GaAl5PSb3As2 (Pm)

GaAl5PSb3As2 was derived from GaAl5PAs5 (Pm; itself made from AlAs by substitution) by replacing 60% of the As by Sb in an ordered pattern.

VASP relaxed the cell in PBE, with PBE PAW potentials (Al, P, Ga_d, As, Sb), a 450 eV cutoff, Gaussian smearing of 0.02 eV. That geometry also served for the hybrid HSE06@PBE (GPAW). A copy was also relaxed with the machine-learned potential PET-OMat-S.

Computing times, on virtual CPUs of a shared server
Method | k-points | One run
PBE (VASP) | 4×7×3 | not given
r2SCAN+D3(BJ) (GPAW) | 4×7×3 | 24 min on 8 CPUs
HSE06@PBE (GPAW) | 2×4×2 | 3 min on 4 CPUs
PET-OMat-S | n/a | under 1 s on 1 CPU
One run is the wall time to compute the 12-atom cell from scratch, at fixed geometry with those k-points, plus any analysis of its bands, orbitals and charges, which differs between methods.

The formation energy's elemental references include orthorhombic P.

The crystal is monoclinic (Pm). Its primitive cell in extended XYZ format, in Å:
12
Lattice="-7.2828 0 -0.0077 0 4.2016 0 -0.0109 0 -10.289" pbc="T T T"
Al -7.213 0 -10.156
Al -3.746 2.101 -0.075
Al -4.768 0 -3.387
Al -6.22 2.101 -6.98
Al -2.285 0 -6.824
P -7.288 0 -7.721
Ga -1.282 2.101 -3.468
Sb -1.213 2.101 -0.822
Sb -6.074 2.101 -4.332
Sb -3.651 2.101 -7.716
As -4.88 0 -0.863
As -2.421 0 -4.299

Property | PBE | HSE06@PBE | PET-OMat-S
Band gap (eV) | 0.53 | 1.14 | n/a
Formation energy (eV/atom) | −0.289 | n/a | −0.283
Volume per atom (Å³) | 26.24 | n/a | 26.24
Bulk modulus (GPa) | n/a | n/a | 57

In PBE the gap is direct; the valence edge is mainly Sb p and As p.

At 0 K, PET-OMat-S finds no imaginary vibration in a supercell of 24 atoms. Its PBE energy of mixing from GaAl5PAs5 and GaAl5PSb5 in the Pm structure is +27 meV/atom.